Ni2AgCuIn2 (P3m1)

The starting structure is that of Ni2In (P6_3/mmc), with 1/4 of the Ni replaced by Cu and 1/4 of the Ni replaced by Ag in one ordered arrangement.

Method
Structure relaxed by PBEsol in the program VASP. Relaxed separately: the machine-learned potential MACE-MPA-0.

Computing times, on virtual CPUs of a shared AMD EPYC server
Method | k-points | One run
PBEsol (VASP) | 9×9×7 | not given
r2SCAN (VASP) | 9×9×7 | not given
MACE-MPA-0 | n/a | under 1 s on 1 CPU
PBEsol+DMFT (w2dynamics) | 12×12×8 | 13 min on 8 CPUs
One run is the wall time to compute the 6-atom cell from scratch, at fixed geometry with those k-points, plus any analysis of its bands, orbitals and charges, which differs between methods. DMFT's k-points and times are for primitive cells, which can have fewer atoms, and one run covers its bands and all the iterations of its loop.

The properties listed below are for a state with no moment on Ni. The density of states is a broadened average over interpolated bands, and can be 20% or more from the value at the Fermi level itself.

Properties
Method | Formation energy (eV/atom) | Volume per atom (Å³) | Bulk modulus (GPa) | Density of states at E_F (states/eV per atom)
PBEsol | 0.000 | 14.82 | n/a | 0.47
MACE-MPA-0 | 0.021 | 15.61 | 111 | n/a

It has no band gap in PBEsol. Dynamical mean-field theory (PBEsol+DMFT in w2dynamics; U = 8.5 eV and J = 0.93 eV on Ni d) describes the paramagnet at 600 K. Such results depend on U and J. The paramagnet is a Fermi liquid. It has a mass enhancement of 1.3 and no large unscreened d moment.

Stability
At 0 K, MACE-MPA-0 finds no imaginary vibration in a supercell of 48 atoms.

Structure
The crystal is trigonal (P3m1). Its primitive cell in fractional coordinates:
a, b, c = 4.336, 4.336, 5.462 Å; α, β, γ = 90°, 90°, 120°
Ni 0 0 0.4919
Ni 0.3333 0.6667 0.159
Cu 0 0 0.0239
Ag 0.6667 0.3333 0.8421
In 0.6667 0.3333 0.3223
In 0.3333 0.6667 0.6608